Tetragonal CuAgTlAlS4 from first principles

This crystal was derived from Ag2TlAlS4 (I-4) by replacing 50% of the Ag by Cu in an ordered pattern.

How was it computed?
VASP relaxed the cell in r2SCAN, with PBE PAW potentials (Al, S, Cu, Ag, Tl_d), a 500 eV cutoff, Gaussian smearing of 0.02 eV. A copy was also relaxed with the hybrid HSE06 (VASP) and PBEsol (VASP).

Computing times, on virtual CPUs of a shared Intel Xeon server
Method | k-points | One run
r2SCAN (VASP) | 6×6×6 | not given
r2SCAN (GPAW) | 6×6×6 | 3.7 min on 6 CPUs
PBEsol (VASP) | 6×6×6 | not given
r2SCAN+D3(BJ) (VASP) | 6×6×6 | not given
OFR2 (VASP) | 6×6×6 | not given
M08-SO (VASP) | 3×3×3 | not given
HSE06 (VASP) | 3×3×3 | not given
One run is the wall time to compute the 8-atom cell from scratch, at fixed geometry with those k-points, plus any analysis of its bands, orbitals and charges, which differs between methods. Semilocal runs correct the energies, forces and stresses of HSE06 (VASP) for a coarse k-mesh, and a single run's time leaves them out.

Spin-orbit coupling is left out of the properties listed below, though the crystal holds Tl. The formation energy's elemental references include the S8 molecule. The HSE06 k-mesh is coarse, which can put its gap about 0.05 eV off.

Where are the atoms?
Tetragonal, I-4 (No. 82), with a = 5.682 Å, c = 10.745 Å
Al 2c (0, 1/2, 1/4)
S 8g (0.207, 0.250, 0.3721)
Cu 2b (0, 0, 1/2)
Ag 2d (1/2, 0, 1/4)
Tl 2a (0, 0, 0)

What does the calculation predict?
Property | r2SCAN | HSE06 | PBEsol
Band gap (eV) | 0.39 | 1.31 | 0.13
Formation energy (eV/atom) | −0.610 | −0.585 | −0.493
Volume per atom (Å³) | 21.68 | 21.81 | 21.20
Bulk modulus (GPa) | 67 | n/a | 70
Harmonic-mean electron mass (m_e) | 0.118 | 0.191 | n/a
Harmonic-mean hole mass (m_e) | 0.39 | 0.53 | n/a

In r2SCAN the gap is direct; the valence edge is mainly Cu d and S p; the conduction edge is mainly S p, Tl s and S s. M08-SO typically makes a semiconductor's gap 1.7 eV too wide. The hybrid M08-SO in the program VASP disagrees on the band gap, giving 3.35 eV.

What is known of its stability?
At 0 K, PBEsol finds no imaginary vibration at the zone centre. Its r2SCAN energy of mixing from Ag2TlAlS4 and Cu2TlAlS4 in the I-4 structure is −4 meV/atom.